Orthorhombic Y2TiO5 from first principles

The starting structure is that of Y2HfO5 (Cmcm), with Hf replaced by Ti.

How was it computed?
PBE: plane-wave DFT (VASP), gave the structure
B3LYP: hybrid DFT (VASP), at the PBE geometry
MACE-MPA-0: machine-learned potential, relaxed for itself

Computing times, on virtual CPUs of a shared server
Method | k-points | One run
PBE (VASP) | 6×6×2 | 4 min on 4 CPUs
B3LYP (VASP) | 4×4×1 | 10 min on 12 CPUs
MACE-MPA-0 | n/a | under 1 s on 1 CPU
One run is the wall time to compute the 16-atom cell from scratch, at fixed geometry with those k-points, plus any analysis of its bands, orbitals and charges, which differs between methods.

A machine-learned potential finds that this structure, once disturbed, distorts and gains at least 5 meV per atom. The B3LYP k-mesh misses a band edge, which was reached by a step of 0.12 eV along the PBE bands. In PBE, the valence edge lies off the points of symmetry and was only roughly located, which at times puts the hole mass 10% or more off.

Where are the atoms?
The crystal is orthorhombic, Cmcm (No. 63), with a = 4.072 Å, b = 11.058 Å, c = 10.505 Å. Its sites are O 8f (0, 0.0506, 0.6234), 8f (0, 0.7109, 0.0923), 4c (0, 0.2775, 1/4); Ti 4c (0, 0.1692, 3/4); Y 8f (0, 0.1434, 0.0703). Y has 6 O at 2.18 to 2.40 Å; Ti has 6 O at 1.87 to 2.12 Å.

What is known of its stability?
At 0 K, MACE-MPA-0 finds it unstable, with imaginary vibration at the zone centre (down to 164i cm⁻¹).

What does the calculation predict?
Band gap (eV): PBE gives 3.15, B3LYP gives 5.03
Formation energy (eV/atom): PBE gives −3.388, MACE-MPA-0 gives −3.499
Volume per atom (Å³): PBE gives 14.78, MACE-MPA-0 gives 14.93
Harmonic-mean hole mass (m_e): PBE gives 1.56

In PBE the gap is indirect; the valence edge is mainly O p; the conduction edge is mainly Ti d. mBJ in the program VASP has no result, as it failed a test of convergence.